Relaxed structures: CsO

In CsO, every Cs atom was replaced by Na or Rb. Each began in the structure of CsO, and the atoms and the lattice relaxed within its symmetry.

CsO (Immm), relaxed in PBEsol (VASP):
{"group": "Immm", "cell": {"a": 4.289, "b": 6.359, "c": 7.446}, "sites": [["Cs", "4i", 0, 0, 0.2542], ["O", "4g", 0, 0.3826, 0]]}

CsO (Immm), relaxed in LDA (GPAW):
{"group": "Immm", "cell": {"a": 4.204, "b": 6.214, "c": 7.309}, "sites": [["Cs", "4i", 0, 0, 0.2516], ["O", "4g", 0, 0.3821, 0]]}

CsO (Immm), relaxed in rSCAN (VASP):
{"group": "Immm", "cell": {"a": 4.326, "b": 6.438, "c": 7.54}, "sites": [["Cs", "4i", 0, 0, 0.2536], ["O", "4g", 0, 0.3832, 0]]}

CsO (Immm), relaxed in BLYP (SIESTA):
{"group": "Immm", "cell": {"a": 4.444, "b": 6.758, "c": 7.746}, "sites": [["Cs", "4i", 0, 0, 0.2583], ["O", "4g", 0, 0.3834, 0]]}

NaO (Immm), relaxed in PBEsol (VASP):
{"group": "Immm", "cell": {"a": 3.572, "b": 4.846, "c": 6.064}, "sites": [["Na", "4i", 0, 0, 0.2714], ["O", "4g", 0, 0.3432, 0]]}

NaO (Immm), relaxed in LDA (GPAW):
{"group": "Immm", "cell": {"a": 3.496, "b": 4.745, "c": 5.941}, "sites": [["Na", "4i", 0, 0, 0.2705], ["O", "4g", 0, 0.3426, 0]]}

NaO (Immm), relaxed in BLYP (SIESTA):
{"group": "Immm", "cell": {"a": 3.665, "b": 4.948, "c": 6.23}, "sites": [["Na", "4i", 0, 0, 0.2743], ["O", "4g", 0, 0.3398, 0]]}

RbO (Immm), relaxed in PBEsol (VASP):
{"group": "Immm", "cell": {"a": 4.166, "b": 5.931, "c": 7.021}, "sites": [["O", "4g", 0, 0.3733, 0], ["Rb", "4i", 0, 0, 0.2573]]}

RbO (Immm), relaxed in LDA (GPAW):
{"group": "Immm", "cell": {"a": 4.072, "b": 5.82, "c": 6.847}, "sites": [["O", "4g", 0, 0.3734, 0], ["Rb", "4i", 0, 0, 0.2539]]}

RbO (Immm), relaxed in rSCAN (VASP):
{"group": "Immm", "cell": {"a": 4.175, "b": 5.977, "c": 7.052}, "sites": [["O", "4g", 0, 0.3735, 0], ["Rb", "4i", 0, 0, 0.2559]]}

RbO (Immm), relaxed in BLYP (SIESTA):
{"group": "Immm", "cell": {"a": 4.337, "b": 6.163, "c": 7.301}, "sites": [["O", "4g", 0, 0.3717, 0], ["Rb", "4i", 0, 0, 0.2601]]}

RbO (Immm), held on the lattice of CsO, relaxed in PBEsol (VASP):
{"group": "Immm", "cell": {"a": 4.289, "b": 6.359, "c": 7.446}, "sites": [["O", "4g", 0, 0.3808, 0], ["Rb", "4i", 0, 0, 0.2705]]}

RbO (Immm), held on the lattice of CsO, relaxed in LDA (GPAW):
{"group": "Immm", "cell": {"a": 4.204, "b": 6.214, "c": 7.309}, "sites": [["O", "4g", 0, 0.3803, 0], ["Rb", "4i", 0, 0, 0.2672]]}

RbO (Immm), held on the lattice of CsO, relaxed in BLYP (SIESTA):
{"group": "Immm", "cell": {"a": 4.444, "b": 6.758, "c": 7.746}, "sites": [["O", "4g", 0, 0.3817, 0], ["Rb", "4i", 0, 0, 0.2749]]}
